Computed properties of LiOs2CuO6 (R32)

The starting structure is that of LiOsO3 (R-3c), with 1/2 of the Li replaced by Cu in one ordered arrangement.

Structure relaxed by PBE in the program VASP. Relaxed separately: the machine-learned potential MACE-MPA-0.

Computing times, on virtual CPUs of a shared server
Method | k-points | One run
PBE (VASP) | 7×7×7 | not given
r2SCAN (GPAW) | 7×7×7 | 7.1 min on 4 CPUs
MACE-MPA-0 | n/a | under 1 s on 1 CPU
One run is the wall time to compute the 10-atom cell from scratch, at fixed geometry with those k-points, plus any analysis of its bands, orbitals and charges, which differs between methods.

The density of states is a broadened average over interpolated bands, and can be 20% or more from the value at the Fermi level itself.

Property | PBE | MACE-MPA-0
Formation energy (eV/atom) | −1.019 | n/a
Volume per atom (Å³) | 10.38 | 10.25
Bulk modulus (GPa) | n/a | 193
Density of states at E_F (states/eV per atom) | 0.68 | n/a

It has no band gap in PBE, and the states at the Fermi level are mainly Os d and O p.

At 0 K, MACE-MPA-0 finds it unstable, with imaginary vibration at the zone centre (down to 198i cm⁻¹).

The crystal is trigonal (R32). Its primitive cell in POSCAR format:
LiOs2CuO6
1.0
2.5866 1.4934 4.4771
-2.5866 1.4934 4.4771
0 -2.9867 4.4771
Li O Cu Os
1 6 1 2
Direct
0.5 0.5 0.5
0.1287 0.5 0.8713
0.5 0.8713 0.1287
0.8713 0.1287 0.5
0 0.6265 0.3735
0.6265 0.3735 0
0.3735 0 0.6265
0 0 0
0.248 0.248 0.248
0.752 0.752 0.752